Relaxed structures: Co3Cu

In Co3Cu, every Cu atom was replaced by Fe or Pd. Each began in the structure of Co3Cu, and the atoms and the lattice relaxed within its symmetry.

Co3Fe (P-6m2), spin-polarized, relaxed in PBE (VASP):
{"group": "P-6m2", "cell": {"a": 2.496, "c": 8.206}, "sites": [["Co", "1b", 0, 0, 0.5], ["Co", "2h", "1/3", "2/3", 0.2558], ["Fe", "1a", 0, 0, 0]]}

Co3Pd (P-6m2), held on the lattice of Co3Cu, spin-polarized, relaxed in PBE (VASP):
{"group": "P-6m2", "cell": {"a": 2.499, "c": 8.225}, "sites": [["Co", "1b", 0, 0, 0.5], ["Co", "2h", "1/3", "2/3", 0.2655], ["Pd", "1a", 0, 0, 0]]}
